Computed properties of FePd2Ni3 (P4mm)

This crystal was derived from FeCo2Ni3 (P4mm; itself made from Ni by substitution) by replacing Co by Pd.

How was it computed?
PBEsol: plane-wave DFT (our DFT code), gave the structure
MACE-MPA-0: machine-learned potential, relaxed for itself
r2SCAN: meta-GGA DFT (VASP), at the PBEsol geometry

Computing times, on virtual CPUs of a shared Intel Xeon (Granite Rapids) server
Method | k-points | One run
PBEsol (our DFT code) | 16×16×4 | 78 s on 6 CPUs
r2SCAN (VASP) | 16×16×4 | not given
MACE-MPA-0 | n/a | under 1 s on 1 CPU
One run is the wall time to compute the 6-atom cell from scratch, at fixed geometry with those k-points, plus any analysis of its bands, orbitals and charges, which differs between methods.

The density of states is a broadened average over interpolated bands, and can be 20% or more from the value at the Fermi level itself. The spins were started parallel, and another order may lie lower.

Where are the atoms?
data_FePd2Ni3
_symmetry_space_group_name_H-M 'P4mm'
_symmetry_Int_Tables_number 99
_cell_length_a 2.606
_cell_length_b 2.606
_cell_length_c 10.655
_cell_angle_alpha 90
_cell_angle_beta 90
_cell_angle_gamma 90
loop_
_atom_site_label
_atom_site_fract_x
_atom_site_fract_y
_atom_site_fract_z
Fe1 0.5 0.5 0.4849
Pd1 0 0 0.0073
Pd2 0 0 0.6613
Ni1 0.5 0.5 0.1787
Ni2 0 0 0.3314
Ni3 0.5 0.5 0.8363

What does the calculation predict?
Property | PBEsol | MACE-MPA-0 | r2SCAN
Formation energy (eV/atom) | 0.025 | 0.006 | n/a
Spin moment per atom (μB) | 0.89 | n/a | 0.98
Volume per atom (Å³) | 12.06 | 12.73 | n/a
Bulk modulus (GPa) | n/a | 181 | n/a
Density of states at E_F (states/eV per atom) | 1.35 | n/a | 1.09

It has no band gap in PBEsol, and the states at the Fermi level are mainly Ni d and Pd d.

What is known of its stability?
At 0 K, MACE-MPA-0 finds no imaginary vibration at the zone centre. In PBEsol it is unstable against its elements.